Relaxed structures from a DFT study of interstitial Cu in Y2O3 (Ia-3)

They can include metastable forms and reference structures, such as a clean host or a free molecule. Learned potentials proposed many of the starting structures, and made any amorphous part.

A periodic cell (CuO48Y32, charge +1), relaxed in r2SCAN:
81
Lattice="0 0 -10.6087 0 10.6087 0 10.6087 0 0" pbc="T T T"
Y 10.604 5.302 -10.594
Y 2.618 8.282 -10.601
Y 10.578 10.592 -10.597
O 3.79 1.373 -9.58
O 6.776 3.921 -9.59
O 9.092 9.216 -9.555
O 1.487 6.665 -9.539
O 9.54 1.481 -9.223
O 1.03 3.803 -9.214
O 6.321 6.798 -9.24
O 4.228 9.114 -9.232
O 6.667 1.021 -9.141
O 3.907 4.261 -9.14
O 9.211 6.337 -9.114
O 1.354 9.555 -9.107
Y 5.297 2.637 -8.441
Y 10.59 7.939 -8.295
Y 7.598 5.313 -7.983
Y 2.956 10.596 -7.973
Y 8.271 10.598 -7.954
Y 2.312 5.283 -7.924
Y 10.564 2.651 -7.617
Y 5.281 7.975 -7.631
O 1.332 1.021 -6.785
O 9.187 4.255 -6.793
O 3.94 6.359 -6.761
O 6.643 9.579 -6.784
O 4.236 1.49 -6.697
O 6.341 3.819 -6.701
O 1.028 6.783 -6.678
O 9.539 9.101 -6.683
O 6.823 6.72 -6.382
O 3.767 9.238 -6.356
O 9.083 1.368 -6.337
O 1.438 3.903 -6.32
Cu 4.884 3.038 -5.749
Y 2.443 2.236 -5.253
Y 7.979 2.991 -5.272
Y 10.57 5.313 -5.305
Y 2.608 7.62 -5.306
Y 7.948 8.315 -5.301
Y 5.256 10.559 -5.271
Y 10.548 10.568 -5.298
Y 5.391 5.527 -5.212
O 3.845 3.906 -4.351
O 6.752 1.374 -4.265
O 9.077 6.678 -4.252
O 1.456 9.222 -4.255
O 0.941 1.444 -3.886
O 9.56 3.806 -3.911
O 4.218 6.839 -3.896
O 6.316 9.095 -3.919
O 3.863 1.047 -3.795
O 6.674 4.268 -3.789
O 1.355 6.333 -3.813
O 9.197 9.552 -3.797
Y 10.584 7.939 -2.985
Y 5.296 2.631 -2.945
Y 2.973 5.301 -2.659
Y 8.294 5.3 -2.627
Y 2.265 10.585 -2.624
Y 7.588 10.597 -2.643
Y 10.571 2.645 -2.274
Y 5.277 7.97 -2.275
O 9.198 1.027 -1.482
O 1.363 4.26 -1.497
O 6.658 6.349 -1.501
O 3.893 9.559 -1.481
O 6.327 1.479 -1.369
O 4.229 3.816 -1.397
O 9.552 6.787 -1.364
O 1.012 9.096 -1.363
O 3.771 6.668 -1.052
O 1.459 1.37 -1.026
O 9.104 3.918 -1.021
O 6.777 9.227 -1.038
Y 7.951 2.29 -0.003
Y 2.615 2.999 -0.006
Y 5.277 5.319 -0.014
Y 7.942 7.608 0
Y 5.279 10.584 -0.008

A periodic cell (CuO48Y32, atomic moments summing to 0.7 μB), relaxed in r2SCAN:
81
Lattice="0 0 -10.6087 0 10.6087 0 10.6087 0 0" pbc="T T T"
Y 0.008 5.312 -10.591
Y 7.971 7.631 -10.589
Y 10.579 10.605 -10.568
O 3.818 1.364 -9.61
O 6.813 3.91 -9.591
O 1.492 6.69 -9.557
O 9.081 9.257 -9.522
O 4.262 9.096 -9.254
O 6.686 0.995 -9.243
O 9.544 1.509 -9.199
O 1.058 3.814 -9.23
O 6.359 6.776 -9.241
O 3.929 4.275 -9.142
O 9.235 6.354 -9.103
O 1.376 9.568 -9.113
Y 5.332 2.617 -8.445
Y 10.589 7.984 -8.291
Y 2.321 5.304 -7.961
Y 7.62 5.297 -7.965
Y 2.999 10.604 -7.983
Y 8.198 0.102 -7.841
Y 0.039 2.64 -7.613
Y 5.301 7.909 -7.644
O 1.402 1.029 -6.8
O 9.261 4.278 -6.793
O 3.931 6.326 -6.784
O 6.654 9.447 -6.784
O 4.167 1.524 -6.711
O 6.316 3.881 -6.697
O 1.045 6.811 -6.683
O 9.555 9.141 -6.673
O 6.822 6.656 -6.351
O 3.771 9.189 -6.394
O 9.245 1.411 -6.275
O 1.51 3.932 -6.342
Cu 5.923 2.059 -5.984
Y 2.638 2.31 -5.282
Y 8.128 3.049 -5.281
Y 0.043 5.328 -5.299
Y 5.327 5.325 -5.281
Y 2.649 7.59 -5.303
Y 7.985 8.273 -5.314
Y 0.039 10.587 -5.303
Y 5.234 10.388 -5.242
O 6.794 1.393 -4.251
O 3.825 3.93 -4.254
O 9.142 6.676 -4.252
O 1.528 9.216 -4.239
O 1.046 1.485 -3.905
O 9.657 3.848 -3.888
O 4.271 6.811 -3.919
O 6.389 9.059 -3.903
O 3.926 1.016 -3.803
O 6.731 4.264 -3.807
O 1.397 6.347 -3.801
O 9.253 9.556 -3.805
Y 5.318 2.646 -3.001
Y 0.013 7.961 -2.981
Y 7.628 10.601 -2.663
Y 2.3 0 -2.627
Y 3.008 5.299 -2.644
Y 8.331 5.312 -2.629
Y 0.024 2.647 -2.278
Y 5.317 7.928 -2.286
O 9.238 1.032 -1.493
O 1.394 4.269 -1.482
O 6.703 6.34 -1.485
O 3.921 9.533 -1.52
O 6.35 1.477 -1.41
O 4.275 3.803 -1.383
O 9.578 6.808 -1.359
O 1.029 9.123 -1.358
O 6.811 9.219 -1.063
O 1.486 1.378 -1.013
O 9.138 3.924 -1.032
O 3.818 6.669 -1.034
Y 7.97 2.284 -0.027
Y 2.655 3.005 -0.007
Y 5.318 5.298 -0.014
Y 2.643 8.293 -0.002
Y 5.306 10.579 -0.047

A periodic cell (CuO48Y32, atomic moments summing to 0.6 μB), relaxed in r2SCAN:
81
Lattice="0 0 -10.6087 0 10.6087 0 10.6087 0 0" pbc="T T T"
Y 5.331 0.028 -10.581
Y 10.596 0.013 -10.595
Y 7.955 2.281 -10.579
Y 10.562 5.263 -10.561
Y 7.983 7.633 -10.598
Cu 2.941 5.767 -10.233
O 1.449 6.743 -9.614
O 3.813 1.404 -9.546
O 6.816 3.903 -9.538
O 9.132 9.23 -9.548
O 3.914 4.394 -9.259
O 6.367 6.775 -9.263
O 9.562 1.483 -9.212
O 1.062 3.784 -9.173
O 4.274 9.14 -9.234
O 6.672 1.052 -9.078
O 9.237 6.355 -9.083
O 1.387 9.588 -9.117
Y 0.023 7.943 -8.276
Y 5.228 2.711 -8.229
Y 7.619 5.303 -7.929
Y 3.025 10.601 -7.931
Y 8.291 10.599 -7.936
Y 2.377 5.104 -7.688
Y 10.588 2.631 -7.573
Y 5.302 7.933 -7.632
O 1.398 1.027 -6.797
O 9.215 4.26 -6.782
O 3.923 6.392 -6.778
O 6.693 9.523 -6.799
O 4.342 1.373 -6.686
O 6.404 3.787 -6.676
O 1.06 6.742 -6.669
O 9.584 9.098 -6.672
O 9.114 1.357 -6.329
O 6.785 6.663 -6.346
O 3.818 9.202 -6.339
O 1.337 3.864 -6.193
Y 2.729 2.326 -5.375
Y 5.253 5.232 -5.35
Y 0.014 0.001 -5.293
Y 7.957 2.978 -5.288
Y 10.557 5.314 -5.271
Y 2.655 7.611 -5.286
Y 7.958 8.285 -5.305
Y 5.324 10.564 -5.298
O 6.809 1.352 -4.253
O 1.495 9.226 -4.258
O 3.799 3.904 -4.199
O 9.097 6.693 -4.23
O 1.05 1.503 -3.928
O 9.547 3.808 -3.9
O 4.258 6.781 -3.914
O 6.372 9.091 -3.909
O 3.939 1.027 -3.831
O 6.673 4.245 -3.801
O 1.367 6.345 -3.791
O 9.238 9.563 -3.803
Y 5.31 2.626 -3.002
Y 0.001 7.957 -2.978
Y 2.304 0.027 -2.689
Y 2.994 5.285 -2.682
Y 8.308 5.297 -2.658
Y 7.626 10.607 -2.647
Y 0 2.648 -2.314
Y 5.314 7.977 -2.317
O 9.235 1.046 -1.484
O 1.377 4.27 -1.457
O 6.725 6.39 -1.537
O 3.934 9.607 -1.498
O 6.359 1.498 -1.365
O 4.279 3.789 -1.388
O 9.582 6.784 -1.353
O 1.032 9.159 -1.39
O 3.837 6.714 -1.058
O 1.488 1.375 -1.049
O 9.095 3.918 -1.019
O 6.805 9.243 -1.027
Y 5.503 5.232 -0.099
Y 2.641 2.948 -0.009
Y 2.647 8.453 -0.021

A periodic cell (CuO48Y32, charge -1), relaxed in r2SCAN:
81
Lattice="0 0 -10.6087 0 10.6087 0 10.6087 0 0" pbc="T T T"
Y 7.978 2.287 -10.597
Y 2.685 2.977 -10.595
Y 0.049 5.306 -10.587
Y 5.308 5.302 -10.553
Y 7.974 7.594 -10.58
O 3.858 1.355 -9.587
O 6.821 3.901 -9.552
O 1.545 6.685 -9.582
O 9.154 9.234 -9.572
O 9.61 1.491 -9.232
O 1.073 3.811 -9.222
O 6.358 6.806 -9.201
O 4.296 9.107 -9.238
O 6.718 1.022 -9.132
O 3.938 4.226 -9.072
O 9.277 6.347 -9.106
O 1.424 9.564 -9.14
Y 5.342 2.634 -8.308
Y 0.042 7.968 -8.311
Y 3.025 0.003 -7.98
Y 8.351 0.023 -7.978
Y 2.332 5.311 -7.96
Y 7.647 5.3 -7.958
Y 0.025 2.661 -7.61
Y 5.34 7.975 -7.6
O 1.404 1.05 -6.81
O 9.262 4.254 -6.795
O 3.934 6.385 -6.821
O 6.699 9.639 -6.823
O 4.254 1.531 -6.702
O 6.364 3.818 -6.676
O 1.063 6.791 -6.704
O 9.648 9.182 -6.721
O 6.897 6.737 -6.469
O 1.537 3.927 -6.359
O 3.817 9.257 -6.358
O 9.139 1.395 -6.346
Y 0.036 0.037 -5.307
Y 5.299 0.057 -5.314
Y 2.664 2.313 -5.304
Y 7.968 3.014 -5.279
Y 0.036 5.301 -5.3
Y 5.181 5.273 -5.315
Y 2.631 7.647 -5.316
Y 7.975 8.504 -5.322
Cu 7.19 6.378 -4.397
O 9.263 6.75 -4.4
O 6.813 1.395 -4.28
O 1.493 9.248 -4.268
O 3.789 3.918 -4.213
O 1.068 1.508 -3.923
O 9.603 3.818 -3.89
O 4.094 6.805 -3.938
O 6.307 9.3 -3.931
O 3.927 1.062 -3.825
O 6.723 4.132 -3.758
O 1.362 6.343 -3.789
O 9.25 9.631 -3.819
Y 5.313 2.644 -2.967
Y 0.001 7.963 -3.02
Y 7.609 0.022 -2.654
Y 2.354 10.588 -2.652
Y 2.99 5.323 -2.624
Y 8.349 5.263 -2.526
Y 5.525 7.765 -2.484
Y 0.034 2.637 -2.289
O 9.259 1.038 -1.482
O 1.398 4.248 -1.47
O 3.956 9.575 -1.511
O 6.37 1.482 -1.371
O 9.608 6.783 -1.378
O 1.072 9.104 -1.391
O 4.269 3.801 -1.345
O 6.765 6.215 -1.285
O 3.884 6.67 -1.057
O 6.851 9.177 -1.08
O 1.53 1.365 -1.042
O 9.187 3.884 -0.956
Y 2.73 8.297 -0.051
Y 5.336 10.547 -0.043
Y 0.036 10.591 -0.015

A periodic cell (CuO48Y32, charge -1), relaxed in r2SCAN:
81
Lattice="0 0 -10.6087 0 10.6087 0 10.6087 0 0" pbc="T T T"
Y 0.023 0.027 -10.602
Y 5.306 0.046 -10.604
Y 7.945 7.639 -10.601
Y 2.669 8.319 -10.596
O 6.835 3.926 -9.652
O 3.829 1.451 -9.553
O 1.414 6.747 -9.599
O 9.111 9.268 -9.575
O 3.687 4.488 -9.374
O 6.33 6.87 -9.264
O 9.586 1.51 -9.224
O 0.963 3.834 -9.244
O 4.269 9.173 -9.223
O 6.72 1.039 -9.138
O 9.193 6.365 -9.117
O 1.389 9.602 -9.104
Y 10.568 7.993 -8.317
Y 5.379 2.683 -8.229
Y 3.02 0.052 -7.954
Y 2.13 5.364 -7.971
Y 8.322 0.043 -7.95
Cu 4.769 5.233 -7.891
Y 7.56 5.252 -7.918
Y -0.001 2.679 -7.597
Y 5.337 8.034 -7.608
O 3.725 6.617 -6.906
O 1.41 1.078 -6.796
O 9.29 4.292 -6.77
O 6.711 9.62 -6.783
O 4.28 1.521 -6.676
O 0.948 6.857 -6.67
O 9.579 9.159 -6.683
O 6.656 3.479 -6.616
O 9.189 1.365 -6.331
O 1.473 3.96 -6.328
O 6.845 6.728 -6.285
O 3.837 9.321 -6.315
Y 0.05 0.016 -5.306
Y 5.332 0.051 -5.295
Y 2.686 2.368 -5.327
Y 5.388 5.272 -5.33
Y 10.601 5.352 -5.29
Y 2.653 7.668 -5.309
Y 7.984 8.346 -5.292
Y 8.088 2.931 -5.207
O 3.85 3.955 -4.269
O 6.845 1.362 -4.21
O 9.132 6.733 -4.234
O 1.513 9.271 -4.242
O 4.285 6.818 -3.974
O 1.066 1.535 -3.931
O 9.65 3.888 -3.871
O 6.367 9.143 -3.924
O 3.942 1.079 -3.808
O 6.735 4.253 -3.793
O 1.401 6.398 -3.806
O 9.266 9.599 -3.797
Y 5.338 2.67 -3.006
Y 0.023 7.988 -2.982
Y 2.325 0.037 -2.651
Y 3.022 5.339 -2.682
Y 8.321 5.338 -2.653
Y 7.633 0 -2.628
Y 0.026 2.682 -2.296
Y 5.301 7.989 -2.331
O 9.257 1.057 -1.497
O 1.388 4.302 -1.508
O 6.694 6.396 -1.531
O 3.931 9.601 -1.49
O 6.36 1.509 -1.379
O 4.277 3.82 -1.427
O 9.565 6.839 -1.378
O 1.064 9.143 -1.364
O 9.122 3.943 -1.055
O 3.822 6.725 -1.083
O 1.502 1.395 -1.047
O 6.786 9.255 -1.037
Y 5.338 5.311 -0.073
Y 7.972 2.31 -0.008
Y 2.646 3.046 -0.026
Y 10.57 5.334 -0.013

A periodic cell (CuO48Y32, charge -2, atomic moments summing to 0.6 μB), relaxed in r2SCAN:
81
Lattice="0 0 -10.6087 0 10.6087 0 10.6087 0 0" pbc="T T T"
Y 7.975 2.309 -10.592
Y 0.034 5.225 -10.602
Y 5.246 10.605 -10.559
O 6.809 3.923 -9.57
O 1.542 6.643 -9.569
O 3.772 1.36 -9.532
O 9.124 9.191 -9.45
O 9.561 1.457 -9.258
O 6.35 6.78 -9.251
O 1.373 9.575 -9.266
O 1.095 3.759 -9.24
O 9.28 6.334 -9.162
O 4.241 9.092 -9.192
O 6.673 1.039 -9.091
O 3.945 4.24 -9.149
Y 5.295 2.633 -8.301
Y 0.104 7.996 -8.28
Y 2.331 5.271 -7.972
Y 7.632 5.352 -8.028
Y 8.314 10.589 -7.978
Y 2.948 10.497 -7.92
Y 10.607 2.658 -7.66
Y 5.331 7.94 -7.637
O 1.456 1.19 -6.913
O 9.24 4.298 -6.834
O 3.93 6.341 -6.823
O 6.696 9.547 -6.814
O 4.308 1.448 -6.677
O 6.332 3.85 -6.719
O 1.035 6.691 -6.709
O 9.54 9.037 -6.684
O 9.129 1.413 -6.413
O 6.806 6.676 -6.367
O 1.508 3.935 -6.34
O 3.928 9.2 -6.285
Y 0.343 10.448 -5.569
Y 7.96 3.092 -5.365
Y 2.595 7.635 -5.372
Y 2.716 2.336 -5.336
Y 0.025 5.32 -5.301
Y 5.3 5.332 -5.31
Y 7.941 8.277 -5.341
Y 5.354 10.579 -5.279
Cu 8.571 0.38 -4.72
O 6.832 1.429 -4.333
O 3.859 3.922 -4.27
O 9.126 6.755 -4.24
O 1.473 9.184 -4.184
O 1.164 1.464 -4.022
O 9.574 3.827 -3.963
O 4.25 6.795 -3.946
O 6.385 9.065 -3.866
O 3.999 1.039 -3.806
O 6.704 4.278 -3.846
O 1.395 6.315 -3.828
Y 5.365 2.63 -3.001
Y 10.572 7.982 -2.865
Y 2.996 5.286 -2.672
Y 2.353 10.595 -2.664
Y 8.35 5.272 -2.648
Y 0.002 2.579 -2.397
Y 7.65 10.444 -2.374
Y 5.289 7.928 -2.285
O 9.152 9.101 -1.609
O 9.19 1.181 -1.487
O 1.403 4.181 -1.53
O 6.734 6.326 -1.528
O 3.945 9.573 -1.495
O 4.288 3.773 -1.395
O 9.719 6.549 -1.421
O 1.233 9.047 -1.414
O 6.335 1.452 -1.345
O 1.466 1.325 -1.113
O 3.827 6.637 -1.056
O 9.128 3.888 -1.047
O 6.575 9.131 -0.854
Y 8.122 7.68 -0.155
Y 10.474 10.421 -0.207
Y 2.652 2.929 -0.033
Y 5.344 5.301 -0.016
Y 2.684 8.275 0

A periodic cell (CuO48Y32, charge -3), relaxed in r2SCAN:
81
Lattice="0 0 -10.6087 0 10.6087 0 10.6087 0 0" pbc="T T T"
Y 2.611 2.962 -10.569
Y 5.26 5.315 -10.6
Y 10.585 5.31 -10.587
Y 7.956 7.598 -10.604
Y 10.592 0.1 -10.5
O 9.059 9.227 -9.66
O 3.863 1.39 -9.603
O 6.74 3.958 -9.578
O 1.491 6.668 -9.589
O 9.297 1.779 -9.288
O 1.584 9.53 -9.343
O 1.023 3.833 -9.224
O 6.333 6.786 -9.228
O 4.334 9.079 -9.238
O 6.641 1.028 -9.129
O 3.901 4.257 -9.107
O 9.195 6.319 -9.136
Y 5.31 2.637 -8.314
Y 0.038 8.059 -8.241
Y 8.379 -0.001 -7.959
Y 2.264 5.297 -7.955
Y 7.613 5.298 -7.96
Cu 0.629 10.568 -7.924
Y 3.126 10.568 -7.919
Y 0.002 2.556 -7.659
Y 5.331 7.962 -7.593
O 9.196 4.264 -6.784
O 3.893 6.356 -6.821
O 6.66 9.584 -6.784
O 1.582 1.196 -6.671
O 4.345 1.512 -6.657
O 6.324 3.819 -6.687
O 0.987 6.712 -6.707
O 9.301 8.845 -6.634
O 9.053 1.379 -6.26
O 1.495 3.951 -6.314
O 6.753 6.642 -6.339
O 3.933 9.212 -6.283
Y 2.554 7.693 -5.412
Y 0.013 10.497 -5.413
Y 5.341 0.02 -5.29
Y 2.653 2.33 -5.251
Y 7.951 3.006 -5.307
Y 5.251 5.312 -5.314
Y 10.584 5.286 -5.322
Y 7.876 8.239 -5.245
O 6.798 1.405 -4.224
O 3.812 3.958 -4.229
O 9.086 6.642 -4.236
O 1.484 9.223 -4.202
O 4.237 6.822 -3.955
O 1.04 1.501 -3.903
O 9.543 3.807 -3.919
O 6.298 9.153 -3.885
O 3.924 1.055 -3.783
O 6.649 4.28 -3.806
O 1.359 6.351 -3.832
O 9.198 9.512 -3.791
Y 5.285 2.656 -2.987
Y 10.592 7.963 -2.986
Y 2.968 5.32 -2.668
Y 8.283 5.304 -2.653
Y 2.263 0.006 -2.643
Y 7.624 10.604 -2.649
Y 10.591 2.645 -2.318
Y 5.281 7.956 -2.322
O 9.192 1.095 -1.518
O 1.364 4.27 -1.495
O 6.654 6.333 -1.501
O 3.916 9.556 -1.516
O 6.28 1.453 -1.412
O 4.242 3.806 -1.364
O 9.552 6.791 -1.379
O 1.02 9.113 -1.405
O 1.469 1.401 -1.062
O 9.089 3.961 -1.066
O 3.81 6.656 -1.082
O 6.785 9.207 -1.065
Y 7.865 2.37 -0.065
Y 2.644 8.286 -0.06
Y 5.314 10.588 -0.001

A periodic cell (CuO48Y32, charge -1), relaxed in r2SCAN:
81
Lattice="0 0 -10.6087 0 10.6087 0 10.6087 0 0" pbc="T T T"
Y 5.268 0.001 -10.585
Y 7.984 2.305 -10.593
Y 2.694 8.261 -10.588
O 3.798 1.379 -9.555
O 6.815 3.924 -9.575
O 1.527 6.627 -9.571
O 9.105 9.181 -9.446
O 9.574 1.443 -9.253
O 1.106 3.751 -9.234
O 9.262 6.32 -9.18
O 6.34 6.786 -9.247
O 4.255 9.115 -9.204
O 6.685 1.038 -9.096
O 3.95 4.246 -9.143
O 1.372 9.518 -9.135
Y 5.319 2.648 -8.307
Y 0.021 7.912 -8.324
Y 2.343 5.28 -7.974
Y 7.623 5.348 -8.028
Y 3.002 10.594 -7.998
Y 8.316 10.593 -7.977
Y 0.005 2.655 -7.661
Y 5.317 7.941 -7.644
O 1.44 1.118 -6.895
O 9.255 4.312 -6.842
O 3.943 6.337 -6.802
O 6.677 9.546 -6.811
O 4.296 1.468 -6.69
O 6.345 3.858 -6.724
O 1.084 6.792 -6.691
O 9.627 9.061 -6.672
O 9.13 1.426 -6.406
O 6.811 6.683 -6.371
O 1.511 3.94 -6.349
O 3.779 9.225 -6.332
Y 0.257 10.534 -5.476
Y 7.971 3.111 -5.367
Y 2.708 2.332 -5.329
Y 0.033 5.34 -5.31
Y 5.321 5.317 -5.306
Y 2.661 7.576 -5.285
Y 7.941 8.276 -5.346
Y 5.309 10.571 -5.289
Cu 8.459 0.398 -4.752
O 6.777 1.442 -4.393
O 3.86 3.914 -4.276
O 9.142 6.773 -4.244
O 1.45 9.184 -4.239
O 1.136 1.467 -4.007
O 9.593 3.847 -3.97
O 4.27 6.776 -3.929
O 6.377 9.061 -3.886
O 3.973 1.03 -3.814
O 6.713 4.27 -3.841
O 1.409 6.301 -3.813
Y 5.36 2.621 -3.014
Y 10.592 7.951 -2.845
Y 3.01 5.267 -2.657
Y 8.354 5.273 -2.654
Y 2.35 10.588 -2.655
Y 0.001 2.589 -2.382
Y 7.666 10.439 -2.37
Y 5.298 7.932 -2.28
O 9.172 9.101 -1.616
O 9.204 1.17 -1.48
O 1.409 4.179 -1.525
O 6.736 6.326 -1.528
O 3.946 9.569 -1.497
O 6.354 1.452 -1.364
O 4.296 3.77 -1.397
O 9.719 6.541 -1.416
O 1.246 9.04 -1.391
O 1.472 1.312 -1.098
O 9.127 3.881 -1.057
O 3.83 6.638 -1.048
O 6.587 9.132 -0.87
Y 8.114 7.676 -0.169
Y 10.471 10.412 -0.192
Y 2.657 2.939 -0.042
Y 0.035 5.2 0
Y 5.349 5.3 -0.017

A periodic cell (CuO48Y32, charge -3), relaxed in r2SCAN:
81
Lattice="0 0 -10.6087 0 10.6087 0 10.6087 0 0" pbc="T T T"
Y 7.976 2.312 -10.595
Y 0.028 5.243 -10.594
Y 5.238 10.607 -10.55
O 6.803 3.92 -9.569
O 1.541 6.656 -9.577
O 3.778 1.371 -9.55
O 9.145 9.194 -9.446
O 9.56 1.46 -9.269
O 1.389 9.626 -9.343
O 1.088 3.763 -9.243
O 9.263 6.314 -9.171
O 6.348 6.779 -9.249
O 4.247 9.092 -9.184
O 6.675 1.039 -9.093
O 3.94 4.243 -9.149
Y 5.282 2.622 -8.304
Y 0.184 8.068 -8.234
Y 2.316 5.274 -7.974
Y 7.635 5.349 -8.028
Y 8.317 10.582 -7.979
Y 2.911 10.427 -7.866
Y 10.604 2.655 -7.663
Y 5.326 7.936 -7.628
O 1.456 1.214 -6.916
O 9.231 4.287 -6.828
O 3.915 6.331 -6.824
O 6.704 9.547 -6.819
O 4.315 1.435 -6.673
O 6.323 3.84 -6.715
O 0.989 6.624 -6.725
O 9.504 9.027 -6.683
O 9.113 1.412 -6.425
O 6.795 6.665 -6.367
O 1.51 3.924 -6.334
O 4 9.184 -6.243
Y 0.365 10.426 -5.592
Y 7.954 3.085 -5.36
Y 2.54 7.682 -5.447
Y 2.72 2.327 -5.34
Y 0.023 5.303 -5.294
Y 5.285 5.34 -5.306
Y 7.944 8.27 -5.344
Y 5.377 10.584 -5.271
Cu 8.594 0.362 -4.713
O 6.848 1.435 -4.315
O 3.853 3.92 -4.266
O 9.113 6.74 -4.239
O 1.467 9.192 -4.159
O 1.186 1.481 -4.011
O 9.565 3.815 -3.956
O 4.264 6.791 -3.936
O 6.387 9.064 -3.855
O 4.013 1.039 -3.8
O 6.698 4.28 -3.841
O 1.386 6.319 -3.838
Y 5.366 2.633 -2.998
Y 10.569 7.985 -2.877
Y 2.994 5.304 -2.684
Y 2.357 10.597 -2.668
Y 8.347 5.27 -2.646
Y 0.008 2.585 -2.397
Y 7.65 10.443 -2.37
Y 5.29 7.928 -2.287
O 9.156 9.107 -1.605
O 9.185 1.194 -1.501
O 1.403 4.192 -1.532
O 6.737 6.326 -1.521
O 3.952 9.575 -1.495
O 4.289 3.778 -1.397
O 9.713 6.555 -1.424
O 1.239 9.04 -1.431
O 6.333 1.456 -1.342
O 1.465 1.331 -1.119
O 3.83 6.638 -1.054
O 9.127 3.894 -1.043
O 6.581 9.133 -0.846
Y 10.473 10.42 -0.223
Y 8.134 7.682 -0.136
Y 2.651 2.93 -0.034
Y 5.342 5.301 -0.013
Y 2.686 8.283 -0.005

A periodic cell (CuO96Y64, charge +1), relaxed in r2SCAN:
161
Lattice="-10.6087 -10.6087 0 -10.6087 0 -10.6087 0 -10.6087 -10.6087" pbc="T T T"
O -12.124 -12.014 -20.179
O -14.88 -14.435 -19.839
O -17.302 -16.965 -19.726
Y -13.616 -15.929 -18.566
Y -12.997 -10.607 -18.567
Cu -10.245 -10.64 -18.536
Y -15.915 -13.27 -18.224
Y -10.634 -7.853 -18.195
O -17.282 -14.873 -17.406
O -14.529 -11.669 -17.394
O -9.221 -9.523 -17.371
O -16.947 -19.728 -17.294
O -14.871 -17.409 -17.293
O -11.563 -12.005 -17.343
O -14.401 -14.529 -16.958
O -19.727 -17.283 -16.949
O -12.124 -9.206 -16.95
Y -13.256 -18.222 -15.915
Y -21.214 -15.896 -15.896
Y -15.898 -15.906 -15.909
Y -18.559 -13.606 -15.911
Y -13.25 -12.914 -15.916
Y -15.918 -10.614 -15.906
Y -7.928 -8.277 -15.895
Y -10.652 -10.547 -15.779
O -14.413 -19.838 -14.866
O -17.392 -17.286 -14.871
O -12.096 -14.527 -14.879
O -9.129 -11.961 -14.865
O -14.423 -9.231 -14.869
O -11.647 -17.408 -14.533
O -16.95 -14.421 -14.533
O -14.85 -12.118 -14.545
O -9.541 -9.081 -14.515
O -11.655 -6.799 -14.533
O -14.524 -16.953 -14.42
O -19.834 -14.872 -14.416
O -9.23 -14.864 -14.423
O -11.996 -11.658 -14.412
O -6.673 -9.556 -14.415
Y -15.898 -18.558 -13.601
Y -10.599 -13.269 -13.598
Y -18.213 -15.914 -13.261
Y -12.907 -15.913 -13.261
Y -13.616 -10.604 -13.254
Y -3.006 -10.615 -13.266
Y -12.926 -5.305 -13.261
Y -8.286 -10.602 -13.243
Y -10.6 -18.559 -12.923
Y -15.898 -13.27 -12.92
Y -5.311 -13.265 -12.92
Y -10.609 -7.947 -12.904
O -11.995 -20.17 -12.107
O -9.23 -16.963 -12.1
O -14.525 -14.875 -12.102
O -17.283 -11.663 -12.106
O -6.677 -11.648 -12.101
O -11.984 -9.571 -12.112
O -9.225 -6.347 -12.106
O -11.647 -14.419 -11.988
O -20.153 -12.134 -12.003
O -9.559 -12.101 -11.988
O -14.869 -9.117 -11.989
O -4.242 -9.101 -11.977
O -6.341 -6.798 -11.988
O -11.655 -3.813 -11.989
O -17.393 -14.541 -11.65
O -6.803 -14.535 -11.653
O -14.414 -11.989 -11.655
O -3.814 -11.987 -11.652
O -12.104 -6.684 -11.655
O -12.096 -17.3 -11.644
O -9.113 -9.229 -11.645
Y -7.97 -18.233 -10.606
Y -15.899 -15.92 -10.612
Y -10.606 -15.902 -10.612
Y -13.256 -13.606 -10.606
Y -18.538 -12.941 -10.627
Y -7.955 -12.915 -10.605
Y -15.898 -10.61 -10.625
Y -10.604 -10.611 -10.606
Y -5.31 -10.605 -10.616
Y -13.26 -8.303 -10.611
Y -2.643 -8.303 -10.607
Y -7.95 -7.613 -10.61
Y -10.605 -5.325 -10.628
Y -13.283 -3.014 -10.619
O -9.11 -14.533 -9.562
O -12.099 -11.988 -9.564
O -17.391 -9.234 -9.572
O -6.792 -9.228 -9.564
O -14.427 -6.69 -9.572
O -3.794 -6.688 -9.564
O -9.119 -3.938 -9.574
O -9.581 -17.395 -9.224
O -14.871 -14.419 -9.229
O -16.948 -12.098 -9.227
O -6.336 -12.099 -9.231
O -0.963 -9.207 -9.181
O -11.653 -9.116 -9.235
O -9.56 -6.804 -9.234
O -9.22 -1.086 -9.15
O -11.985 -14.871 -9.114
O -9.226 -11.652 -9.114
O -14.535 -9.57 -9.119
O -3.923 -9.549 -9.128
O -6.673 -6.346 -9.115
O -12.002 -4.303 -9.134
Y -10.606 -13.259 -8.296
Y -15.904 -7.948 -8.31
Y -5.307 -7.948 -8.297
Y -10.635 -2.767 -8.332
Y -8.293 -15.902 -7.955
Y -18.104 -10.608 -7.957
Y -12.916 -10.609 -7.956
Y -7.607 -10.609 -7.956
Y -8.292 -5.319 -7.958
Y -3.006 -5.29 -7.955
Y -10.607 -7.961 -7.616
Y -5.295 -2.662 -7.603
O -14.535 -11.649 -6.794
O -9.226 -9.567 -6.799
O -11.985 -6.348 -6.798
O -1.391 -6.311 -6.782
O -6.695 -4.252 -6.795
O -9.56 -14.416 -6.678
O -11.653 -12.103 -6.678
O -6.336 -9.12 -6.681
O -4.272 -6.784 -6.682
O -9.582 -3.826 -6.69
O -9.11 -6.686 -6.35
O -6.791 -11.991 -6.348
O -12.1 -9.231 -6.348
O -3.818 -3.92 -6.341
O -6.782 -1.374 -6.342
Y -13.259 -12.916 -5.302
Y -10.605 -10.608 -5.306
Y -7.955 -8.305 -5.307
Y -2.675 -7.596 -5.295
Y -10.605 -5.317 -5.3
Y -5.318 -5.295 -5.298
Y -7.971 -2.983 -5.309
Y -5.289 0 -5.288
O -9.113 -11.99 -4.266
O -6.803 -6.683 -4.26
O -1.495 -3.927 -4.259
O -9.56 -9.118 -3.924
O -6.363 -3.799 -3.93
O -4.26 -1.493 -3.923
O -11.984 -11.649 -3.801
O -6.677 -9.571 -3.812
O -3.938 -6.342 -3.807
Y -10.609 -13.272 -3.007
Y -5.311 -7.953 -2.993
Y -8.288 -10.617 -2.667
Y -7.614 -5.304 -2.652
O -3.938 -4.267 -1.498
O -6.362 -6.81 -1.375
O -9.128 -9.255 -1.046
Y -10.651 -10.665 -0.121
Y -5.318 -5.314 -0.006
